Relaxed structures: ScFeSi

One point defect at a time was put into ScFeSi: Si vacancy; Sc vacancy; Sc interstitial. The perfect cell has 24 atoms. Its lattice was held, and the atoms relaxed.

A neutral Si vacancy in ScFeSi (P4/nmm), 24-atom cell, spin-polarized, relaxed in r2SCAN (doubtful):
{"group": "I4mm", "cell": {"a": 7.869, "c": 11.957}, "sites": [["Fe", "8d", 0, 0.2223, 0.4915], ["Fe", "8d", 0, 0.2541, 0.0025], ["Sc", "2a", 0, 0, 0.1595], ["Sc", "2a", 0, 0, 0.6648], ["Sc", "4b", 0, 0.5, 0.1572], ["Sc", "8c", 0.2383, 0.2383, 0.842], ["Si", "2a", 0, 0, 0.9066], ["Si", "4b", 0, 0.5, 0.3943], ["Si", "8c", 0.2489, 0.2489, 0.1056]]}

A neutral Si vacancy in ScFeSi (P4/nmm), 24-atom cell, spin-polarized, relaxed in PBEsol:
{"group": "I4mm", "cell": {"a": 7.773, "c": 12.009}, "sites": [["Fe", "8d", 0, 0.2262, 0.4916], ["Fe", "8d", 0, 0.2507, 0.0029], ["Sc", "2a", 0, 0, 0.1618], ["Sc", "2a", 0, 0, 0.6634], ["Sc", "4b", 0, 0.5, 0.1551], ["Sc", "8c", 0.243, 0.243, 0.8432], ["Si", "2a", 0, 0, 0.9022], ["Si", "4b", 0, 0.5, 0.4004], ["Si", "8c", 0.2486, 0.2486, 0.6027]]}

A neutral Sc vacancy in ScFeSi (P4/nmm), 24-atom cell, relaxed in r2SCAN:
{"group": "I4mm", "cell": {"a": 7.869, "c": 11.957}, "sites": [["Fe", "8d", 0, 0.2454, 0.0011], ["Fe", "8d", 0, 0.25, 0.4997], ["Sc", "2a", 0, 0, 0.6535], ["Sc", "4b", 0, 0.5, 0.1505], ["Sc", "8c", 0.2493, 0.2493, 0.846], ["Si", "2a", 0, 0, 0.4083], ["Si", "2a", 0, 0, 0.9003], ["Si", "4b", 0, 0.5, 0.4012], ["Si", "8c", 0.2497, 0.2497, 0.0979]]}

A neutral Sc vacancy in ScFeSi (P4/nmm), 24-atom cell, relaxed in PBEsol:
{"group": "I4mm", "cell": {"a": 7.773, "c": 12.009}, "sites": [["Fe", "8d", 0, 0.2442, 0.0012], ["Fe", "8d", 0, 0.2498, 0.4995], ["Sc", "2a", 0, 0, 0.6557], ["Sc", "4b", 0, 0.5, 0.1524], ["Sc", "8c", 0.2493, 0.2493, 0.8442], ["Si", "2a", 0, 0, 0.4055], ["Si", "2a", 0, 0, 0.8973], ["Si", "4b", 0, 0.5, 0.4012], ["Si", "8c", 0.2496, 0.2496, 0.0998]]}

A neutral Sc interstitial in ScFeSi (P4/nmm), 24-atom cell, relaxed in r2SCAN:
{"group": "I-4m2", "cell": {"a": 7.869, "c": 11.957}, "sites": [["Fe", "2a", 0, 0, 0], ["Fe", "2b", 0, 0, 0.5], ["Fe", "4f", 0, 0.5, 0.0102], ["Fe", "8g", 0.2493, 0.2493, 0.5], ["Sc", "2c", 0, 0.5, 0.25], ["Sc", "8i", 0, 0.2111, 0.1489], ["Sc", "8i", 0, 0.2521, 0.6539], ["Si", "8i", 0, 0.2472, 0.3989], ["Si", "8i", 0, 0.262, 0.9036]]}

A neutral Sc interstitial in ScFeSi (P4/nmm), 24-atom cell, relaxed in PBEsol:
{"group": "I-4m2", "cell": {"a": 7.773, "c": 12.009}, "sites": [["Fe", "2a", 0, 0, 0], ["Fe", "2b", 0, 0, 0.5], ["Fe", "4f", 0, 0.5, 0.0124], ["Fe", "8g", 0.2485, 0.2485, 0.5], ["Sc", "2c", 0, 0.5, 0.25], ["Sc", "8i", 0, 0.211, 0.1499], ["Sc", "8i", 0, 0.252, 0.6575], ["Si", "8i", 0, 0.2457, 0.3971], ["Si", "8i", 0, 0.2635, 0.9037]]}
